Relaxed structures: Sb2S3

Biaxial strain was applied to a sheet of Sb2S3 in its plane. Positive strain is tensile. Only the atoms relaxed in the strained cells.

A sheet of Sb2S3, relaxed in PBE (GPAW):
10
Lattice="3.8163 0 0 -1.9082 7.3384 0 0 0 19.3727" pbc="T T F"
S 1.908 0.481 6.313
S 1.908 4.673 6.571
Sb 1.908 6.913 7.707
Sb 0 3.377 7.96
S 1.908 2.17 9.714
S 0 5.169 9.658
Sb 1.908 3.962 11.412
Sb 0 0.426 11.666
S 0 2.665 12.802
S 0 6.858 13.059

A sheet of Sb2S3, -2% biaxial strain in its plane, relaxed in PBE (GPAW) (doubtful):
10
Lattice="3.74 0 0 -1.87 7.1904 0 0 0 19.3727" pbc="T T F"
S 1.87 0.521 6.197
S 1.87 4.563 6.525
Sb 1.87 6.821 7.629
Sb 0 3.287 7.957
S 0 5.106 9.625
S 1.87 2.084 9.748
Sb 1.87 3.903 11.416
Sb 0 0.37 11.744
S 0 2.627 12.848
S 0 6.669 13.175

A sheet of Sb2S3, -1% biaxial strain in its plane, relaxed in PBE (GPAW):
10
Lattice="3.7782 0 0 -1.8891 7.2638 0 0 0 19.3727" pbc="T T F"
S 1.889 0.506 6.263
S 1.889 4.623 6.549
Sb 1.889 6.869 7.674
Sb 0 3.333 7.958
S 0 5.137 9.644
S 1.889 2.127 9.729
Sb 1.889 3.93 11.415
Sb 0 0.395 11.698
S 0 2.641 12.823
S 0 6.758 13.11

A sheet of Sb2S3, +1% biaxial strain in its plane, relaxed in PBE (GPAW):
10
Lattice="3.8545 0 0 -1.9273 7.4105 0 0 0 19.3727" pbc="T T F"
S 1.927 0.452 6.361
S 1.927 4.718 6.591
Sb 1.927 6.952 7.737
Sb 0 3.417 7.964
S 1.927 2.21 9.702
S 0 5.2 9.671
Sb 1.927 3.993 11.409
Sb 0 0.459 11.636
S 0 2.693 12.782
S 0 6.959 13.012

A sheet of Sb2S3, +2% biaxial strain in its plane, relaxed in PBE (GPAW):
10
Lattice="3.8927 0 0 -1.9463 7.4839 0 0 0 19.3727" pbc="T T F"
S 1.946 0.415 6.401
S 1.946 4.756 6.609
Sb 1.946 6.987 7.759
Sb 0 3.456 7.968
S 1.946 2.251 9.693
S 0 5.233 9.68
Sb 1.946 4.028 11.404
Sb 0 0.497 11.614
S 0 2.727 12.764
S 0 7.068 12.972
